Relaxed structures: GaAlBN3

In GaAlBN3, every Ga atom was replaced by Sc, Y or In. Each began in the structure of GaAlBN3, and the atoms and the lattice relaxed within its symmetry.

GaAlBN3 (P3m1), unstable to distortion according to a learned potential, relaxed in PBE (VASP):
{"group": "P3m1", "cell": {"a": 2.993, "c": 14.667}, "sites": [["Al", "1a", 0, 0, 0.0014], ["Al", "1c", "2/3", "1/3", 0.5017], ["B", "1a", 0, 0, 0.336], ["B", "1a", 0, 0, 0.6506], ["Ga", "1c", "2/3", "1/3", 0.1801], ["Ga", "1c", "2/3", "1/3", 0.82], ["N", "1a", 0, 0, 0.2326], ["N", "1a", 0, 0, 0.5473], ["N", "1a", 0, 0, 0.8738], ["N", "1c", "2/3", "1/3", 0.0478], ["N", "1c", "2/3", "1/3", 0.3723], ["N", "1c", "2/3", "1/3", 0.6863]]}

ScAlBN3 (P3m1), unstable to distortion according to a learned potential, relaxed in PBE (VASP):
{"group": "P3m1", "cell": {"a": 3.096, "c": 15.068}, "sites": [["Al", "1a", 0, 0, 0.0015], ["Al", "1c", "2/3", "1/3", 0.503], ["B", "1a", 0, 0, 0.3419], ["B", "1a", 0, 0, 0.6416], ["N", "1a", 0, 0, 0.2437], ["N", "1a", 0, 0, 0.5416], ["N", "1a", 0, 0, 0.877], ["N", "1c", "2/3", "1/3", 0.0447], ["N", "1c", "2/3", "1/3", 0.3761], ["N", "1c", "2/3", "1/3", 0.6753], ["Sc", "1c", "2/3", "1/3", 0.1862], ["Sc", "1c", "2/3", "1/3", 0.8173]]}

YAlBN3 (P3m1), unstable to distortion according to a learned potential, relaxed in PBE (VASP):
{"group": "P3m1", "cell": {"a": 3.196, "c": 15.573}, "sites": [["Al", "1a", 0, 0, 0.0004], ["Al", "1c", "2/3", "1/3", 0.5046], ["B", "1a", 0, 0, 0.349], ["B", "1a", 0, 0, 0.6333], ["N", "1a", 0, 0, 0.2548], ["N", "1a", 0, 0, 0.538], ["N", "1a", 0, 0, 0.8804], ["N", "1c", "2/3", "1/3", 0.0406], ["N", "1c", "2/3", "1/3", 0.3817], ["N", "1c", "2/3", "1/3", 0.6652], ["Y", "1c", "2/3", "1/3", 0.1891], ["Y", "1c", "2/3", "1/3", 0.813]]}

InAlBN3 (P3m1), unstable to distortion according to a learned potential, relaxed in PBE (VASP):
{"group": "P3m1", "cell": {"a": 3.109, "c": 15.456}, "sites": [["Al", "1a", 0, 0, 0.0009], ["Al", "1c", "2/3", "1/3", 0.5011], ["B", "1a", 0, 0, 0.3439], ["B", "1a", 0, 0, 0.6394], ["In", "1c", "2/3", "1/3", 0.1821], ["In", "1c", "2/3", "1/3", 0.8136], ["N", "1a", 0, 0, 0.2484], ["N", "1a", 0, 0, 0.543], ["N", "1a", 0, 0, 0.8818], ["N", "1c", "2/3", "1/3", 0.0428], ["N", "1c", "2/3", "1/3", 0.3795], ["N", "1c", "2/3", "1/3", 0.6735]]}

InAlBN3 (P3m1), held on the lattice of GaAlBN3, relaxed in PBE (VASP):
{"group": "P3m1", "cell": {"a": 2.993, "c": 14.667}, "sites": [["Al", "1a", 0, 0, 0.0015], ["Al", "1c", "2/3", "1/3", 0.5019], ["B", "1a", 0, 0, 0.3471], ["B", "1a", 0, 0, 0.6409], ["In", "1c", "2/3", "1/3", 0.181], ["In", "1c", "2/3", "1/3", 0.8119], ["N", "1a", 0, 0, 0.2491], ["N", "1a", 0, 0, 0.542], ["N", "1a", 0, 0, 0.8816], ["N", "1c", "2/3", "1/3", 0.0419], ["N", "1c", "2/3", "1/3", 0.3792], ["N", "1c", "2/3", "1/3", 0.6719]]}
